Orthorhombic NdCr2Fe10 from first principles

The starting structure is Materials Project mp-1220450.

Method
VASP relaxed the atoms and the lattice in PBE, with PBE PAW potentials (Cr_pv, Fe_pv, Nd_3), a 520 eV cutoff, Gaussian smearing of 0.1 eV and 6×6×6 k-points along the computed cell's own vectors. The spins are collinear and spin–orbit coupling is left out, so no moment has an orbital part. An atom's moment is the part within a sphere round it, so the atoms' moments needn't add up to the cell's. In a test, such moments on V to Ni lay typically 0.2 to 0.4 μB from measured ordered moments. In a test, a search of spin orders like the one below ended with antiparallel spins for three in four known antiferromagnets, and with parallel ones for seven in eight ferromagnets.

Computing times, on virtual CPUs of a shared Intel Xeon server
Method | k-points | Work | Runs | Total CPU time
PBE (VASP) | 6×6×6 | 1 cell of 13 atoms, relaxed | 7 | 54 h
A total includes any relaxation, mostly from another method's geometry, and further runs for band edges, spin states, other properties or references, whose cells and meshes can differ.

The 4f electrons of Nd are frozen in the core, as in Nd³⁺, so no computed moment includes theirs. By Hund's rules the free ion has 3.27 μB, from spin and orbit together, and a crystal's field can lower that. The PBE formation energy is against the pure elements, each relaxed by the same method, and has no fitted corrections. In a test on known compounds, such values lay typically 0.05 eV per atom from measured enthalpies, and over 0.18 in one case of ten.

Structure
The crystal is orthorhombic, Immm (No. 71), with a = 4.661 Å, b = 8.446 Å, c = 8.523 Å. These and the sites are of the conventional cell, and the computed one has 13 atoms.

Element | Site | Position | Spin moment in PBE, without the 4f electrons of Nd (μB)
Cr | 4i | 0, 0, 0.3698 | −0.98
Fe | 4h | 1/2, 0.2308, 0 | 2.08
Fe | 4j | 1/2, 0, 0.2346 | 2.13
Fe | 8k | 1/4, 1/4, 1/4 | 1.78
Fe | 4g | 0, 0.3602, 0 | 2.41
Nd | 2a | 0, 0, 0 | −0.20

Results
Net spin moment of the 13-atom cell, without the 4f electrons of Nd: PBE gives 17.61 μB
Formation energy: PBE gives 0.043 eV/atom
Volume: PBE gives 12.90 Å³ per atom

In PBE the state given has antiparallel spins that don't cancel, and no gap or one of under 0.1 eV. Its spins started with sizes of 3 μB on Cr and 3 μB on Fe. The crystal was first relaxed from a start with parallel spins, and two other patterns of signs were then tried at that geometry. The first state is the one given. The nearest other had antiparallel spins that cancel, and lay 29 meV per atom of Cr or Fe above it. An order that wasn't tried may lie lower. The relaxation kept the symmetry of the atoms and their starting spins. Any distortions of under 0.02 Å were then averaged out.

As the formation energy is positive, the crystal is unstable against its elements in this method.